Relaxed structures: Ga2Al3P2As3

Biaxial strain was applied to Ga2Al3P2As3 in the (001) plane. Positive strain is tensile. Indices refer to the conventional cell of the ordered crystal (Cm). The atoms and the rest of the lattice relaxed, so that the only stress is the imposed one.

Ga2Al3P2As3 (Cm), +1.2% biaxial strain in the (001) plane, relaxed in PBE (VASP):
{"group": "Cm", "cell": {"a": 20.914, "b": 4.042, "c": 5.581, "beta": 105.09}, "sites": [["Al", "2a", 0.1002, 0.5, 0.5894], ["Al", "2a", 0.3039, 0.5, 0.8107], ["Al", "2a", 0.3999, 0, 0.3893], ["As", "2a", 0.1999, 0.5, 0.9478], ["As", "2a", 0.3001, 0, 0.5509], ["As", "2a", 0.4998, 0, 0.7475], ["Ga", "2a", 0.0002, 0, 0.0075], ["Ga", "2a", 0.1964, 0, 0.2028], ["P", "2a", 0.0984, 0, 0.3511], ["P", "2a", 0.4012, 0.5, 0.1532]]}

Ga2Al3P2As3 (Cm), +2.4% biaxial strain in the (001) plane, relaxed in PBE (VASP):
{"group": "Cm", "cell": {"a": 21.094, "b": 4.089, "c": 5.524, "beta": 104.42}, "sites": [["Al", "2a", 0.1002, 0.5, 0.5894], ["Al", "2a", 0.3041, 0.5, 0.8108], ["Al", "2a", 0.4, 0, 0.3894], ["As", "2a", 0.1999, 0.5, 0.9472], ["As", "2a", 0.2999, 0, 0.551], ["As", "2a", 0.4997, 0, 0.7471], ["Ga", "2a", 0.0003, 0, 0.0077], ["Ga", "2a", 0.1965, 0, 0.2027], ["P", "2a", 0.0983, 0, 0.3514], ["P", "2a", 0.4011, 0.5, 0.1534]]}

Ga2Al3P2As3 (Cm), +3.6% biaxial strain in the (001) plane, relaxed in PBE (VASP):
{"group": "Cm", "cell": {"a": 21.278, "b": 4.137, "c": 5.466, "beta": 103.76}, "sites": [["Al", "2a", 0.1, 0.5, 0.6106], ["Al", "2a", 0.1957, 0, 0.189], ["Al", "2a", 0.3997, 0, 0.4107], ["As", "2a", 0.0004, 0.5, 0.2533], ["As", "2a", 0.2002, 0.5, 0.4488], ["As", "2a", 0.3002, 0, 0.0534], ["Ga", "2a", 0.3035, 0.5, 0.7974], ["Ga", "2a", 0.4996, 0.5, 0.9922], ["P", "2a", 0.099, 0, 0.8464], ["P", "2a", 0.4018, 0.5, 0.6482]]}

Ga2Al3P2As3 (Cm), +3.6% biaxial strain in the (001) plane, other dimensions held, relaxed in PBE (VASP):
{"group": "Cm", "cell": {"a": 21.285, "b": 4.137, "c": 5.652, "beta": 104.35}, "sites": [["Al", "2a", 0.0999, 0.5, 0.6105], ["Al", "2a", 0.1959, 0, 0.1894], ["Al", "2a", 0.3997, 0, 0.4107], ["As", "2a", 0.0003, 0.5, 0.2528], ["As", "2a", 0.1999, 0.5, 0.4483], ["As", "2a", 0.3003, 0, 0.0527], ["Ga", "2a", 0.3034, 0.5, 0.7975], ["Ga", "2a", 0.4997, 0.5, 0.9926], ["P", "2a", 0.0991, 0, 0.8469], ["P", "2a", 0.4017, 0.5, 0.6487]]}
